Computed properties of Ru2Cl3I3 (Amm2)

This crystal was derived from Ti2Cl3I3 (Amm2; itself made from TiI3 by substitution) by replacing Ti by Ru.

Structure relaxed by rev-vdW-DF2 in the program VASP.

Computing times, on virtual CPUs of a shared server
Method | k-points | One run
rev-vdW-DF2 (VASP) | 6×6×6 | not given
r2SCAN (GPAW) | 6×6×6 | 5.1 min on 8 CPUs
HSE03 (VASP) | 3×3×3 | not given
One run is the wall time to compute the 8-atom cell from scratch, at fixed geometry with those k-points, plus any analysis of its bands, orbitals and charges, which differs between methods.

The density of states is a broadened average over interpolated bands, and can be 20% or more from the value at the Fermi level itself. The formation energy's elemental references include the I2 molecule.

The crystal is orthorhombic (Amm2). Its primitive cell in POSCAR format:
Ru2Cl3I3
1.0
5.8449 0 0
0 5.6351 3.319
0 -5.6351 3.319
Cl Ru I
3 2 3
Direct
0.5 0.3034 0.0128
0 0.2974 0.2974
0.5 0.0128 0.3034
0.7477 0.0064 0.0064
0.2523 0.0064 0.0064
0 0.68 0.0221
0.5 0.6716 0.6716
0 0.0221 0.68

Method | Formation energy (eV/atom) | Volume per atom (Å³) | Density of states at E_F (states/eV per atom)
rev-vdW-DF2 | −0.536 | 27.33 | 0.70

It has no band gap in rev-vdW-DF2, and the states at the Fermi level are mainly Ru d and I p.